Relaxed structures: CoZnO3

One point defect at a time was put into CoZnO3: Co vacancy; Co-on-Zn antisite; O interstitial. The perfect cell has 40 atoms. Its lattice was held, and the atoms relaxed.

CoZnO3 (R-3), spin-polarized, relaxed in PBE (VASP):
{"group": "R-3", "cell": {"a": 4.951, "c": 13.77}, "sites": [["Co", "6c", 0, 0, 0.1614], ["O", "18f", 0.0141, 0.3798, 0.4239], ["Zn", "6c", 0, 0, 0.3683]]}

A neutral Co vacancy in CoZnO3 (R-3), 40-atom cell, spin-polarized, relaxed in PBE (VASP):
{"group": "R3", "cell": {"a": 9.903, "c": 13.77}, "sites": [["Co", "3a", 0, 0, 0.1628], ["Co", "9b", 0.1646, 0.8278, 0.1717], ["Co", "9b", 0.165, 0.339, 0.4933], ["O", "9b", 0.0002, 0.6827, 0.4272], ["O", "9b", 0.0008, 0.3161, 0.5717], ["O", "9b", 0.0052, 0.827, 0.5708], ["O", "9b", 0.0152, 0.8548, 0.2435], ["O", "9b", 0.0311, 0.174, 0.0913], ["O", "9b", 0.152, 0.4736, 0.0873], ["O", "9b", 0.1747, 0.7067, 0.5871], ["O", "9b", 0.1756, 0.4884, 0.4163], ["Zn", "3a", 0, 0, 0.371], ["Zn", "3a", 0, 0, 0.6575], ["Zn", "9b", 0.0056, 0.5034, 0.6272], ["Zn", "9b", 0.1679, 0.3401, 0.7027]]}

A neutral Co-on-Zn antisite in CoZnO3 (R-3), 40-atom cell, spin-polarized, relaxed in PBE (VASP):
{"group": "R3", "cell": {"a": 9.903, "c": 13.77}, "sites": [["Co", "3a", 0, 0, 0.1635], ["Co", "3a", 0, 0, 0.6384], ["Co", "3a", 0, 0, 0.8404], ["Co", "9b", 0.0003, 0.5008, 0.1607], ["Co", "9b", 0.1669, 0.8327, 0.1728], ["O", "9b", 0.0046, 0.8313, 0.5711], ["O", "9b", 0.008, 0.3189, 0.5748], ["O", "9b", 0.0171, 0.8554, 0.2434], ["O", "9b", 0.0209, 0.6725, 0.0909], ["O", "9b", 0.0249, 0.173, 0.0913], ["O", "9b", 0.1484, 0.4736, 0.0874], ["O", "9b", 0.1572, 0.0158, 0.7552], ["O", "9b", 0.1765, 0.1525, 0.91], ["Zn", "3a", 0, 0, 0.3735], ["Zn", "9b", 0.1655, 0.3364, 0.704], ["Zn", "9b", 0.1664, 0.334, 0.9664]]}

A neutral O interstitial in CoZnO3 (R-3), 40-atom cell, spin-polarized, relaxed in PBE (VASP):
41
Lattice="-4.9514 -2.8587 4.5899 4.9514 -2.8587 4.5899 0 5.7173 4.5899" pbc="T T T"
Co 0.056 0.027 2.144
O -0.626 -1.324 3.253
O 1.536 0.154 3.271
O -0.796 1.211 3.28
Zn -0.009 2.887 4.03
Zn 2.499 -1.367 4.12
Zn -2.413 -1.48 4.157
Zn 0.026 0.017 5.035
O 3.439 -2.592 5.663
O 0.573 4.268 5.703
O -1.585 -2.625 5.796
O 0.999 -1.576 5.8
O -3.934 -1.517 5.787
O -1.808 -0.031 5.839
O 0.86 1.673 5.752
O -1.525 2.729 5.782
O 3.064 -0.016 5.919
Co 0.025 -2.881 6.775
Co -2.49 1.441 6.8
Co 2.46 1.555 6.776
Co 2.531 -1.538 6.904
Co -2.444 -1.403 6.94
Co -0.011 2.921 6.87
O 1.601 -2.935 7.749
O 1.601 2.905 7.722
O -0.629 -4.203 7.905
O -0.829 -1.643 7.932
O -3.066 0.073 7.941
O 3.945 1.618 7.909
O -0.994 1.67 7.879
O -3.356 2.666 7.91
O 1.612 0.653 8.114
O 1.873 -0.71 8.285
Zn -0.297 0.057 8.75
Zn -0.06 -2.86 9.651
Zn -2.522 1.486 9.699
Zn 2.48 1.502 9.904
O -1.495 -0.08 10.379
O 0.587 1.359 10.386
O 0.826 -1.285 10.506
Co -0.002 -0.005 11.558
